Relaxed structures: YAgSSe

In YAgSSe, one Se atom in 8 was replaced by P, Cl or As. All runs used one cell of 32 atoms, in which the atoms and the lattice relaxed.

YAgSSe (P21), relaxed in PBEsol:
{"group": "P2_1", "cell": {"a": 4.175, "b": 6.525, "c": 6.524, "beta": 91.28}, "sites": [["Ag", "2a", 0.0012, 0.5005, 0.2518], ["S", "2a", 0.2702, 0.2946, 0.5489], ["Se", "2a", 0.2901, 0.699, 0.9521], ["Y", "2a", 0.2107, 0.9934, 0.265]]}

YAgSSe (P21), relaxed in HSEsol:
{"group": "P2_1", "cell": {"a": 4.155, "b": 6.575, "c": 6.575, "beta": 91.19}, "sites": [["Ag", "2a", 0.0011, 0.5008, 0.2511], ["S", "2a", 0.2636, 0.2952, 0.549], ["Se", "2a", 0.2824, 0.6982, 0.9508], ["Y", "2a", 0.2218, 0.9934, 0.2647]]}

P substituting for Se in YAgSSe (P21), 1 in 8, relaxed in PBEsol:
32
Lattice="0.1712 6.5157 -6.555 0.1485 -6.5136 -6.5534 -8.1225 -0.0133 -6.5164" pbc="T T T"
S -6.777 -1.369 -16.044
Y -4.733 0.016 -14.803
Ag -7.756 3.14 -14.639
Se -6.775 -5.241 -13.387
Se -2.6 1.289 -13.376
P -6.743 1.263 -13.34
Se -5.063 -1.95 -12.781
Ag -7.904 0.02 -11.526
Ag 0.279 -0.015 -11.459
Y -7.143 -3.319 -11.351
Y -2.984 -3.274 -11.359
Ag -3.904 0.013 -11.448
Y -7.122 3.153 -11.365
Y -2.981 3.222 -11.333
S -5.006 -4.567 -10.132
S -4.995 1.922 -10.102
S -0.846 1.927 -10.128
S -6.984 -1.358 -9.489
S -2.788 -1.32 -9.506
S -2.828 5.188 -9.492
Y -4.824 -0.061 -8.28
Y -0.609 -0.007 -8.252
Ag -3.903 -3.25 -8.182
Ag 0.168 -3.258 -8.216
Ag -3.94 3.267 -8.163
Se -2.799 1.283 -6.835
Se -1.073 -1.959 -6.25
Se -1.034 4.538 -6.277
Se -5.207 -1.99 -6.24
Ag -4.062 -0.004 -4.887
S -1.042 1.914 -3.597
Y -0.866 -0.04 -1.757

P substituting for Se in YAgSSe (P21), 1 in 8, relaxed in r2SCAN:
32
Lattice="0.1607 6.6499 -6.7075 0.1281 -6.6446 -6.703 -8.1602 -0.0182 -6.6866" pbc="T T T"
S -6.886 -1.386 -16.443
Y -4.862 0.011 -15.163
Ag -7.651 3.223 -14.994
Se -6.893 -5.366 -13.72
P -6.859 1.261 -13.68
Se -2.705 1.286 -13.698
Se -5.051 -2.018 -13.089
Ag -8.022 0.046 -11.832
Ag -4.066 0.031 -11.73
Ag 0.202 -0.008 -11.728
Y -7.093 3.187 -11.652
Y -7.126 -3.386 -11.64
Y -2.954 -3.342 -11.627
Y -2.938 3.276 -11.599
S -5.01 -4.646 -10.364
S -4.988 1.975 -10.323
S -0.815 1.991 -10.347
S -2.873 -1.333 -9.75
S -7.065 -1.371 -9.735
S -2.891 5.303 -9.736
Y -4.928 -0.07 -8.472
Ag -3.865 -3.305 -8.37
Ag 0.172 -3.312 -8.402
Y -0.705 -0.006 -8.442
Ag -3.892 3.347 -8.359
Se -2.881 1.295 -7.005
Se -5.175 -2.046 -6.378
Se -1.048 -2.02 -6.381
Se -0.981 4.598 -6.425
Ag -4.131 0.005 -5.01
S -1.018 1.964 -3.666
Y -0.947 -0.047 -1.796

P substituting for Se in YAgSSe (P21), 1 in 8, relaxed in HSE06:
32
Lattice="0.1785 6.65 -6.7132 0.1318 -6.6386 -6.703 -8.1503 -0.0241 -6.6759" pbc="T T T"
S -6.859 -1.383 -16.429
Y -4.829 0.022 -15.168
Ag -7.95 -3.33 -15.065
Ag -7.627 3.235 -14.991
Se -6.87 -5.372 -13.711
P -6.84 1.247 -13.666
Se -2.668 1.285 -13.695
Se -5.054 -2.004 -13.088
Ag -4.029 0.032 -11.743
Ag 0.239 -0.013 -11.744
Y -7.113 -3.38 -11.632
Y -2.947 -3.334 -11.631
Y -7.067 3.183 -11.631
Y -2.917 3.276 -11.591
S -4.994 -4.639 -10.365
S -4.962 1.971 -10.326
S -0.774 1.995 -10.344
S -7.052 -1.366 -9.729
S -2.862 -1.334 -9.749
S -2.873 5.302 -9.728
Y -4.914 -0.076 -8.469
Ag -3.851 -3.308 -8.357
Y -0.697 -0.014 -8.45
Ag -3.893 3.347 -8.345
Se -2.867 1.291 -7.008
Se -5.174 -2.059 -6.371
Se -1.051 -2.026 -6.383
Se -0.957 4.581 -6.437
Ag 0.075 0.078 -5.147
Ag -4.116 -0.002 -5.016
S -1.012 1.976 -3.665
Y -0.938 -0.045 -1.8

Cl substituting for Se in YAgSSe (P21), 1 in 8, relaxed in PBEsol:
32
Lattice="0.1444 6.5435 -6.5605 0.1475 -6.5201 -6.5371 -8.1538 0.0138 -6.5291" pbc="T T T"
Ag -7.827 0.011 -17.991
S -6.794 -1.299 -16.013
Y -4.654 0.015 -14.795
Ag -7.923 -3.242 -14.731
Se -6.738 -5.183 -13.36
Cl -6.856 1.294 -13.436
Se -2.618 1.349 -13.368
Se -5.075 -1.909 -12.78
Y -3.02 -3.294 -11.361
Ag -3.872 0.016 -11.433
Y -7.147 -3.263 -11.338
Y -7.112 3.285 -11.303
Y -3.011 3.269 -11.342
S -5.042 1.916 -10.153
S -0.872 1.899 -10.159
S -5.052 -4.598 -10.097
S -6.945 -1.329 -9.474
S -2.802 -1.348 -9.511
S -2.818 5.227 -9.493
Ag -0.078 3.425 -8.374
Y -0.753 -0.054 -8.315
Y -4.841 -0.027 -8.269
Ag -3.953 -3.258 -8.197
Ag -3.965 3.287 -8.19
Se -2.775 1.314 -6.852
Se -1.056 -1.958 -6.269
Se -5.22 -1.986 -6.249
Se -1.025 4.544 -6.241
Ag -4.045 0.007 -4.894
Ag -0.082 -0.108 -4.752
S -1.003 1.928 -3.614
Y -0.818 0.017 -1.674

Cl substituting for Se in YAgSSe (P21), 1 in 8, relaxed in r2SCAN:
32
Lattice="0.1308 6.6788 -6.6964 0.134 -6.6693 -6.6869 -8.1809 0.0069 -6.689" pbc="T T T"
Ag -7.872 -0.002 -18.399
S -6.874 -1.334 -16.375
Ag -7.959 -3.325 -15.067
Y -4.741 -0.013 -15.137
Cl -6.92 1.292 -13.764
Se -6.833 -5.318 -13.685
Se -2.702 1.352 -13.683
Se -5.055 -1.974 -13.061
Ag -3.908 0.007 -11.691
Y -2.978 -3.379 -11.621
Y -7.113 -3.345 -11.597
Y -2.977 3.321 -11.6
Y -7.092 3.37 -11.541
S -0.855 1.935 -10.371
S -5.039 1.955 -10.384
S -5.038 -4.707 -10.334
S -7.014 -1.363 -9.7
S -2.866 -1.381 -9.727
S -2.871 5.328 -9.707
Y -0.838 -0.069 -8.499
Y -4.934 -0.038 -8.461
Ag -0.136 3.486 -8.544
Ag -3.978 -3.336 -8.39
Ag -3.986 3.347 -8.38
Se -2.843 1.326 -7.02
Se -5.192 -2.045 -6.384
Se -1.014 -2.007 -6.393
Se -0.986 4.632 -6.362
Ag -4.063 0.001 -5.013
Ag -0.131 -0.099 -4.861
S -0.973 1.975 -3.689
Y -0.879 0.009 -1.718

Cl substituting for Se in YAgSSe (P21), 1 in 8, relaxed in HSE06:
32
Lattice="0.1336 6.6761 -6.6924 0.1417 -6.6741 -6.6903 -8.1863 0.0063 -6.6822" pbc="T T T"
Ag -7.882 -0.005 -18.4
S -6.88 -1.334 -16.364
Y -4.735 -0.026 -15.141
Ag -7.967 -3.33 -15.048
Cl -6.914 1.268 -13.778
Se -6.827 -5.328 -13.684
Se -2.695 1.341 -13.685
Se -5.051 -1.986 -13.055
Ag -3.905 0.002 -11.695
Y -7.111 -3.352 -11.592
Y -2.969 -3.384 -11.617
Y -2.974 3.314 -11.596
Y -7.095 3.377 -11.519
S -0.849 1.938 -10.369
S -5.036 1.958 -10.382
S -5.029 -4.708 -10.338
S -7.017 -1.361 -9.691
S -2.868 -1.38 -9.721
S -2.869 5.327 -9.699
Y -0.836 -0.073 -8.499
Y -4.934 -0.04 -8.458
Ag -0.105 3.48 -8.53
Ag -3.978 -3.338 -8.378
Ag -3.992 3.345 -8.365
Se -2.84 1.321 -7.019
Se -5.197 -2.049 -6.374
Se -1.013 -2.013 -6.387
Se -0.983 4.622 -6.355
Ag -4.067 -0.002 -5.019
Ag -0.111 -0.101 -4.866
S -0.967 1.977 -3.694
Y -0.879 0.007 -1.72

As substituting for Se in YAgSSe (P21), 1 in 8, spin-polarized, relaxed in PBEsol:
32
Lattice="0.1512 6.5086 -6.5417 0.1713 -6.5329 -6.5658 -8.1474 0.0005 -6.5146" pbc="T T T"
S -6.796 -1.364 -16.036
Y -4.679 -0.058 -14.842
Ag -7.914 3.174 -14.656
Se -6.761 -5.237 -13.385
Se -2.607 1.281 -13.391
As -6.686 1.292 -13.34
Se -5.059 -1.978 -12.792
Ag -7.965 0.019 -11.477
Ag -3.936 0.013 -11.462
Ag 0.282 -0.024 -11.456
Y -2.988 -3.297 -11.359
Y -7.143 -3.319 -11.333
Y -7.175 3.199 -11.322
Y -3.007 3.2 -11.349
S -5.005 -4.609 -10.155
S -5.023 1.926 -10.096
S -0.872 1.901 -10.144
S -6.999 -1.35 -9.477
S -2.817 -1.335 -9.504
S -2.798 5.161 -9.502
Y -4.835 -0.05 -8.272
Y -0.636 -0.033 -8.27
Ag -3.965 -3.276 -8.191
Ag 0.187 -3.277 -8.211
Ag -3.947 3.26 -8.164
Se -2.789 1.285 -6.835
Se -5.22 -1.982 -6.235
Se -1.042 -1.97 -6.249
Se -1.067 4.549 -6.244
Ag -4.034 -0.012 -4.894
S -1.055 1.914 -3.582
Y -0.846 -0.032 -1.731

As substituting for Se in YAgSSe (P21), 1 in 8, spin-polarized, relaxed in r2SCAN:
32
Lattice="0.1765 6.6519 -6.6811 0.1367 -6.6757 -6.7062 -8.1815 -0.0371 -6.6602" pbc="T T T"
Ag -7.873 -0.076 -18.368
S -6.869 -1.437 -16.382
Y -4.778 -0.065 -15.18
Ag -7.913 3.237 -14.996
Se -6.871 -5.396 -13.689
Se -2.677 1.26 -13.674
As -6.812 1.25 -13.644
Se -5.06 -2.048 -13.074
Ag -4.09 0.02 -11.736
Y -7.126 -3.407 -11.6
Y -2.958 -3.382 -11.616
Y -7.1 3.201 -11.559
Y -2.934 3.241 -11.58
S -5.006 -4.701 -10.366
S -0.782 1.945 -10.328
S -4.984 1.954 -10.291
S -7.071 -1.388 -9.703
S -2.888 -1.368 -9.741
S -2.821 5.27 -9.705
Ag -3.928 -3.343 -8.355
Ag 0.176 -3.34 -8.376
Y -4.925 -0.096 -8.437
Y -0.722 -0.081 -8.443
Ag -3.893 3.34 -8.332
Se -2.854 1.286 -7
Se -1.043 -2.051 -6.364
Se -0.967 4.608 -6.376
Se -5.185 -2.059 -6.343
Ag 0.078 0.055 -5.091
Ag -4.079 -0.015 -5.003
S -1.024 1.979 -3.639
Y -0.916 -0.027 -1.771
